Crystal record: Ag2Bi2S3Te3 (Cm)

Ag2Bi2S3Te3 was modelled from Ag2P2S3Te3 (Cm; itself made from AgPS3 by substitution) by replacing P by Bi.

How was it computed?
We optimised the atoms and lattice with plane-wave PBEsol, keeping the symmetry. We then ran the hybrid HSE03 and r2SCAN on the result.

Computing times, on virtual CPUs of a shared Intel Xeon (Granite Rapids) server
Method | k-points | One run
PBEsol | 5×5×6 | 4.7 min on 1 CPU
r2SCAN | 5×5×6 | 3.8 min on 1 CPU
HSE03 | 3×3×4 | 7.3 min on 2 CPUs
One run is the wall time to compute the 10-atom cell from scratch, at fixed geometry with those k-points, plus any analysis of its bands, orbitals and charges, which differs between methods.

An atom moved by 1.7 Å as the cell relaxed, so its bonds may not be those that it was built with. The cell's proportions changed by 55% as it relaxed. A machine-learned potential finds that this structure, once disturbed, distorts and gains at least 44 meV per atom. Spin-orbit coupling is left out of the properties listed below, though the crystal holds Bi and Te. The formation energy's elemental references include the S8 molecule.

Where are the atoms?
The crystal is monoclinic (Cm). Its primitive cell in POSCAR format:
Ag2Bi2S3Te3
1.0
6.2477 -3.8837 -0.8836
6.2477 3.8837 -0.8836
-5.5247 0 6.549
Bi S Ag Te
2 3 2 3
Direct
0.469 0.469 0.2629
0.7137 0.7137 0.9001
0.6398 0.6398 0.1606
0.8188 0.8188 0.7266
0.2312 0.2312 0.2436
0.2344 0.7506 0.9483
0.7506 0.2344 0.9483
0.2181 0.2181 0.733
0.7138 0.2104 0.5383
0.2104 0.7138 0.5383

What does the calculation predict?
Property | Method and value
Band gap (eV) | PBEsol gives 0.02, HSE03 gives 0.23, r2SCAN gives 0.11
Formation energy (eV/atom) | PBEsol gives −0.013
Volume per atom (Å³) | PBEsol gives 27.99

The machine-learned potential MACE-MPA-0 has no result, as it relaxes the crystal to another structure.